Relaxed structures: Cd2Zn3Se2Te3

The amount of Cl in Cd2Zn3Se2Te3 was varied, by putting it in place of one Se atom (next to 3 Cd and 1 Zn) in cells of 30 and 20 atoms. In each cell the atoms and the lattice relaxed.

Cl substituting for Se (next to 3 Cd and 1 Zn) in Cd2Zn3Se2Te3 (Cm), 16.7% Cl, relaxed in r2SCAN:
30
Lattice="-7.1518 6.5249 -0.0225 7.1518 6.5249 0.0225 5.1725 0 -9.2959" pbc="T T T"
Zn 3.137 2.184 -8.274
Zn 3.137 6.516 -8.274
Zn 3.16 10.875 -8.233
Te 5.769 2.164 -7.804
Te 5.769 6.536 -7.804
Te 5.789 10.875 -7.8
Zn 6.608 4.35 -6.614
Zn -0.598 6.521 -6.488
Zn 6.554 8.704 -6.465
Se 1.86 2.166 -6.162
Se 1.86 6.534 -6.162
Se 1.85 10.875 -6.133
Cd 2.528 4.35 -4.798
Cd 9.789 6.534 -4.772
Cd 2.637 8.691 -4.794
Cl 5.332 4.35 -4.416
Se -1.882 6.528 -4.38
Se 5.27 8.696 -4.357
Cd -1.349 4.35 -2.917
Cd 5.809 6.615 -2.819
Cd -1.343 8.61 -2.841
Te -5.749 6.512 -2.261
Te 1.403 4.35 -2.215
Te 1.403 8.713 -2.238
Zn 1.909 2.162 -0.813
Zn 1.909 6.538 -0.813
Zn 1.923 10.875 -0.801
Te -2.63 4.35 -0.371
Te 4.502 6.512 -0.313
Te -2.65 8.713 -0.336

Cl substituting for Se (next to 3 Cd and 1 Zn) in Cd2Zn3Se2Te3 (Cm), 16.7% Cl, relaxed in PBEsol:
30
Lattice="-7.0954 6.4727 -0.0203 7.0954 6.4727 0.0203 5.1343 0 -9.2104" pbc="T T T"
Zn 3.121 2.164 -8.207
Zn 3.121 6.466 -8.207
Zn 3.136 10.788 -8.16
Te 5.726 2.145 -7.73
Te 5.726 6.486 -7.73
Te 5.743 10.788 -7.726
Zn 6.547 4.315 -6.532
Zn -0.586 6.468 -6.427
Zn 6.509 8.635 -6.407
Se 1.855 2.147 -6.105
Se 1.855 6.483 -6.105
Se 1.839 10.788 -6.071
Cd 2.504 4.315 -4.753
Cd 9.714 6.48 -4.729
Cd 2.619 8.623 -4.749
Cl 5.283 4.315 -4.359
Se -1.868 6.475 -4.336
Se 5.228 8.628 -4.316
Cd -1.337 4.315 -2.889
Cd 5.769 6.562 -2.795
Cd -1.327 8.541 -2.815
Te 1.388 4.315 -2.196
Te -5.702 6.459 -2.241
Te 1.393 8.644 -2.221
Zn 1.89 2.144 -0.807
Zn 1.89 6.486 -0.807
Zn 1.905 10.788 -0.794
Te -2.609 4.315 -0.374
Te 4.464 6.458 -0.319
Te -2.631 8.645 -0.34

Cl substituting for Se (next to 3 Cd and 1 Zn) in Cd2Zn3Se2Te3 (Cm), 25% Cl, relaxed in r2SCAN:
20
Lattice="-7.141 -2.1678 -0.0169 0.0137 -8.7165 -0.014 1.9688 -2.1674 9.3391" pbc="T T T"
Zn -2.021 -2.169 1.049
Zn -2.021 -6.527 1.054
Te -6.518 -8.718 1.451
Te -6.522 -4.328 1.477
Zn -5.691 -6.532 2.651
Zn -5.743 -10.873 2.814
Se -3.296 -6.524 3.183
Se -3.301 -2.151 3.165
Cd -2.527 -8.709 4.534
Cd -2.633 -4.325 4.534
Cl 0.135 -4.391 4.805
Se 0.108 -8.714 4.937
Cd 0.614 -6.596 6.457
Cd 0.587 -2.148 6.455
Te -3.773 -8.685 7.08
Te -3.78 -4.343 7.1
Zn -3.24 -10.868 8.487
Zn -3.245 -6.52 8.511
Te -0.653 -10.873 9.004
Te -0.654 -6.514 9.002

Cl substituting for Se (next to 3 Cd and 1 Zn) in Cd2Zn3Se2Te3 (Cm), 25% Cl, relaxed in PBEsol:
20
Lattice="-7.1051 -2.1573 -0.0193 0.0051 -8.6458 -0.0301 1.9544 -2.1304 9.2288" pbc="T T T"
Zn -2.011 -6.477 1.009
Zn -2.005 -2.159 1.019
Te -6.497 -8.646 1.432
Te -6.498 -4.295 1.458
Zn -5.682 -6.477 2.643
Zn -5.712 -10.794 2.758
Se -3.286 -6.472 3.122
Se -3.28 -2.132 3.116
Cd -2.532 -8.641 4.461
Cd -2.628 -4.297 4.468
Cl 0.122 -4.318 4.806
Se 0.082 -8.635 4.854
Cd 0.612 -6.553 6.367
Cd 0.618 -2.084 6.389
Te -3.772 -8.601 6.976
Te -3.757 -4.297 7.019
Zn -3.243 -10.759 8.375
Zn -3.239 -6.468 8.41
Te -0.665 -10.77 8.858
Te -0.662 -6.442 8.866
